Relaxed structures: CdSn2O3

Films of CdSn2O3 with (100) faces were cut to different thicknesses. Each has the bulk's composition, and bare surfaces. Indices refer to the conventional cell of the ordered crystal (C2/m). The in-plane lattice was held at the bulk's, and all atoms relaxed.

CdSn2O3 (C2/m), relaxed in PBE:
{"group": "C2/m", "cell": {"a": 10.055, "b": 5.586, "c": 8.724, "beta": 113.88}, "sites": [["Cd", "4i", 0.1775, 0.5, 0.1587], ["O", "4g", 0, 0.2344, 0], ["O", "8j", 0.1348, 0.2409, 0.3479], ["Sn", "4i", 0.0278, 0, 0.8187], ["Sn", "4i", 0.1692, 0.5, 0.5543]]}

The (100) surface of CdSn2O3 (C2/m), 4.6 Å film, relaxed in PBE:
12
Lattice="8.7187 0 0 0 5.5853 0 0 0 16.2419" pbc="T T F"
Sn 5.816 0 6.635
O 4.366 1.397 6.577
O 4.366 4.188 6.577
Cd 2.632 0 6.678
O 1.952 1.519 8.121
Sn 0.108 2.793 8.063
O 1.952 4.067 8.121
Sn 3.795 2.793 8.179
Cd 1.272 0 9.564
Sn 6.807 0 9.607
O 8.256 1.397 9.665
O 8.256 4.188 9.665

The (100) surface of CdSn2O3 (C2/m), 4.6 Å film, relaxed in r2SCAN:
12
Lattice="8.5162 0 0 0 5.4868 0 0 0 16.2419" pbc="T T F"
O 4.258 1.374 6.594
O 4.258 4.112 6.594
Cd 2.532 0 6.663
Sn 5.697 0 6.662
O 1.906 1.493 8.121
Sn 0.096 2.743 8.07
O 1.906 3.994 8.121
Sn 3.717 2.743 8.172
Cd 1.28 0 9.579
Sn 6.632 0 9.58
O 8.071 1.374 9.648
O 8.071 4.112 9.648

The (100) surface of CdSn2O3 (C2/m), 9.1 Å film, relaxed in PBE:
24
Lattice="8.7187 0 0 0 5.5853 0 0 0 20.8168" pbc="T T F"
Sn 5.909 0 6.614
Cd 2.692 0 6.777
O 4.4 1.414 6.773
O 4.4 4.171 6.773
Sn 0.222 2.793 7.894
O 1.967 1.498 8.19
Sn 3.713 2.793 8.202
O 1.967 4.088 8.19
Sn 6.694 0 9.588
O 8.312 1.45 9.584
O 8.312 4.135 9.584
Cd 1.402 0 9.874
Cd 4.453 2.793 10.943
O 6.262 1.343 11.233
Sn 7.88 2.793 11.228
O 6.262 4.243 11.233
Sn 2.142 0 12.615
O 3.888 1.295 12.627
O 3.888 4.29 12.627
Sn 5.633 0 12.923
O 1.455 1.379 14.044
Cd 3.163 2.793 14.04
O 1.455 4.206 14.044
Sn 8.665 2.793 14.203

The (100) surface of CdSn2O3 (C2/m), 9.1 Å film, relaxed in r2SCAN:
24
Lattice="8.5162 0 0 0 5.4868 0 0 0 20.8168" pbc="T T F"
Sn 5.8 0 6.651
Cd 2.6 0 6.773
O 4.301 1.387 6.806
O 4.301 4.1 6.806
Sn 0.197 2.743 7.913
O 1.915 1.47 8.205
Sn 3.635 2.743 8.215
O 1.915 4.017 8.205
Sn 6.518 0 9.602
O 8.107 1.427 9.58
O 8.107 4.06 9.58
Cd 1.393 0 9.88
Cd 4.326 2.743 10.937
O 6.129 1.316 11.237
Sn 7.718 2.743 11.215
O 6.129 4.171 11.237
Sn 2.085 0 12.602
O 3.804 1.273 12.611
O 3.804 4.214 12.611
Sn 5.522 0 12.903
O 1.418 1.357 14.011
Cd 3.119 2.743 14.044
O 1.418 4.13 14.011
Sn 8.435 2.743 14.166

The (100) surface of CdSn2O3 (C2/m), 13.7 Å film, relaxed in PBE:
36
Lattice="8.7187 0 0 0 5.5853 0 0 0 25.3917" pbc="T T F"
Sn 5.883 0 6.677
Cd 2.683 0 6.782
O 4.386 1.42 6.798
O 4.386 4.165 6.798
Sn 0.198 2.793 7.773
O 1.945 1.506 8.182
Sn 3.69 2.793 8.24
O 1.945 4.079 8.182
O 8.195 1.425 9.405
O 8.195 4.16 9.405
Sn 6.609 0 9.625
Cd 1.293 0 9.798
Cd 4.535 2.793 11.011
Sn 8.082 2.793 11.125
O 6.349 1.327 11.358
O 6.349 4.258 11.358
Sn 2.219 0 12.503
O 3.903 1.324 12.696
O 3.903 4.261 12.696
Sn 5.587 0 12.889
O 1.458 1.327 14.034
O 1.458 4.258 14.034
Sn 8.443 2.793 14.266
Cd 3.271 2.793 14.381
Cd 6.514 0 15.594
Sn 1.198 0 15.767
O 8.331 1.425 15.987
O 8.331 4.16 15.987
O 5.862 1.506 17.21
Sn 4.117 2.793 17.152
O 5.862 4.079 17.21
Sn 7.609 2.793 17.619
Cd 5.124 0 18.609
O 3.42 1.42 18.593
O 3.42 4.165 18.593
Sn 1.924 0 18.715

The (100) surface of CdSn2O3 (C2/m), 13.7 Å film, relaxed in r2SCAN:
36
Lattice="8.5162 0 0 0 5.4868 0 0 0 25.3917" pbc="T T F"
Sn 5.754 0 6.738
Cd 2.569 0 6.798
O 4.267 1.392 6.854
O 4.267 4.094 6.854
Sn 0.151 2.743 7.819
O 1.873 1.479 8.218
O 1.873 4.008 8.218
Sn 3.589 2.743 8.274
O 7.973 1.407 9.431
O 7.973 4.079 9.431
Sn 6.422 0 9.665
Cd 1.267 0 9.825
Cd 4.407 2.743 11.018
Sn 7.909 2.743 11.142
O 6.22 1.306 11.384
O 6.22 4.181 11.384
Sn 2.152 0 12.495
O 3.813 1.301 12.696
O 3.813 4.186 12.696
Sn 5.474 0 12.897
O 1.406 1.306 14.008
O 1.406 4.181 14.008
Sn 8.232 2.743 14.25
Cd 3.219 2.743 14.374
Cd 6.359 0 15.566
Sn 1.204 0 15.727
O 8.168 1.407 15.961
O 8.168 4.079 15.961
Sn 4.036 2.743 17.117
O 5.753 1.479 17.174
O 5.753 4.008 17.174
Sn 7.475 2.743 17.573
O 3.358 1.392 18.538
O 3.358 4.094 18.538
Cd 5.057 0 18.594
Sn 1.872 0 18.653
